Computed properties of SrMgCdAs2O8 (R3)

This crystal was built from BaMg2P2O8 (R-3) by replacing Ba by Sr, then replacing P by As, then replacing 50% of the Mg by Cd in an ordered pattern.

How was it computed?
The geometry is from r2SCAN (our DFT code, 500 eV cutoff) under symmetry constraints. Single-point runs followed with the hybrid HSE06 (VASP). Values from PBEsol (our DFT code) follow a separate relaxation.

Computing times, on virtual CPUs of a shared AMD EPYC server
Method | k-points | One run
r2SCAN (our DFT code) | 6×6×6 | 84 s on 1 CPU
PBEsol (our DFT code) | 6×6×6 | 58 s on 1 CPU
r2SCAN+D3(BJ) (our DFT code) | 6×6×6 | 69 s on 1 CPU
DSH (VASP) | 3×3×3 | not given
HSE06 (VASP) | 3×3×3 | not given
One run is the wall time to compute the 13-atom cell from scratch, at fixed geometry with those k-points, plus any analysis of its bands, orbitals and charges, which differs between methods. One run of DSH (VASP) leaves out the run for its permittivity.

Where are the atoms?
The crystal is trigonal (R3). Its primitive cell in extended XYZ format, in Å:
13
Lattice="-2.5814 4.4712 0 2.5814 4.4712 0 -2.5814 -1.4904 -7.1052" pbc="T T T"
O 0 5.962 -0.09
O -2.581 1.49 -7
O -0.998 1.781 -4.782
O -1.621 5.915 -2.302
O -0.54 4.445 -4.782
O -1.812 2.917 -2.302
O -3.625 2.716 -4.782
O 0.851 4.582 -2.302
Cd -2.581 4.471 -3.879
Mg 0 2.981 -3.308
As 0 5.962 -1.75
As -2.581 1.49 -5.352
Sr 0 2.981 -7.105

What does the calculation predict?
Property | Method and value
Band gap (eV) | r2SCAN gives 3.40, HSE06 gives 4.52, PBEsol gives 2.62
Formation energy (eV/atom) | r2SCAN gives −2.022, PBEsol gives −1.869
Volume per atom (Å³) | r2SCAN gives 12.62, PBEsol gives 12.54
Harmonic-mean electron mass (m_e) | r2SCAN gives 0.366, PBEsol gives 0.342

In r2SCAN the gap is nearly direct; the valence edge is mainly O p. The hybrid DSH in the program VASP disagrees on the band gap, giving 6.29 eV. AK13 in the program VASP disagrees on the harmonic-mean electron mass, giving 0.505 m_e.

What is known of its stability?
At 0 K, r2SCAN finds no imaginary vibration at the zone centre, though PBEsol finds a vibration that is very soft or unstable.